HfZr2VN4 (Cmmm)

This crystal was modelled from Hf3VN4 (Cmmm; itself made from HfN by substitution) by replacing 66.7% of the Hf by Zr in an ordered pattern.

How was it computed?
The geometry is from PBEsol (420 eV cutoff) under symmetry constraints. Single-point runs followed with the hybrid HSE06. Values from the machine-learned potential MACE-MPA-0 follow a separate relaxation.

Computing times, on virtual CPUs of a shared Intel Xeon (Granite Rapids) server
Method | k-points | One run
PBEsol | 8×8×12 | 2.4 min on 2 CPUs
HSE06 | 4×4×7 | 2.3 min on 6 CPUs
MACE-MPA-0 | n/a | under 1 s on 1 CPU
One run is the wall time to compute the 8-atom cell from scratch, at fixed geometry with those k-points, plus any analysis of its bands, orbitals and charges, which differs between methods.

Bulk HfZr2VN4 was computed with parallel spins. At its relaxed geometry under PBEsol, the lower of two antiparallel starts ends within 15 meV per magnetic atom, so the true order is left open.

Where are the atoms?
The crystal is orthorhombic (Cmmm). Its primitive cell in JSON:
{"lattice_angstrom": [[3.1279, -4.4476, 0.0], [3.1279, 4.4476, 0.0], [0.0, 0.0, 3.1675]], "species": ["N", "N", "N", "N", "V", "Hf", "Zr", "Zr"], "fractional": [[0.7493, 0.2507, 0.0], [0.7462, 0.7462, 0.5], [0.2538, 0.2538, 0.5], [0.2507, 0.7493, 0.0], [0.5, 0.5, 0.0], [0.0, 0.0, 0.0], [0.0, 0.5, 0.5], [0.5, 0.0, 0.5]]}

What does the calculation predict?
Formation energy (eV/atom): PBEsol gives −1.662, MACE-MPA-0 gives −1.531
Spin moment per atom (μB): PBEsol gives 0.13, HSE06 gives 0.23
Volume per atom (Å³): PBEsol gives 11.02, MACE-MPA-0 gives 11.40
Bulk modulus (GPa): MACE-MPA-0 gives 224

It has no band gap in PBEsol, and the states at the Fermi level are mainly V d and Zr d.

What is known of its stability?
At 0 K, MACE-MPA-0 finds it unstable, with imaginary vibration in a supercell of 16 atoms (down to 31i cm⁻¹). Its PBEsol energy of mixing from Hf3VN4 and Zr3VN4 in the Cmmm structure is +7 meV/atom.